Relaxed structures: ZrTiSi2

In ZrTiSi2, every Ti atom was replaced by Ni, Nb or Ta. Each began in the structure of ZrTiSi2, and the atoms and the lattice relaxed within its symmetry.

ZrTaSi2 (Pmc21), relaxed in PBEsol (VASP):
{"group": "Pmc2_1", "cell": {"a": 3.753, "b": 5.122, "c": 6.679}, "sites": [["Si", "2a", 0, 0.3837, 0.0434], ["Si", "2b", 0.5, 0.1092, 0.9559], ["Ta", "2a", 0, 0.127, 0.6758], ["Zr", "2b", 0.5, 0.3772, 0.3249]]}

ZrNiSi2 (Pmma), held on the lattice of ZrTiSi2, relaxed in PBEsol (VASP):
{"group": "Pmma", "cell": {"a": 6.739, "b": 3.701, "c": 5.139}, "sites": [["Ni", "2a", 0, 0, 0], ["Si", "2e", 0.25, 0, 0.7022], ["Si", "2f", 0.25, 0.5, 0.0454], ["Zr", "2d", 0, 0.5, 0.5]]}
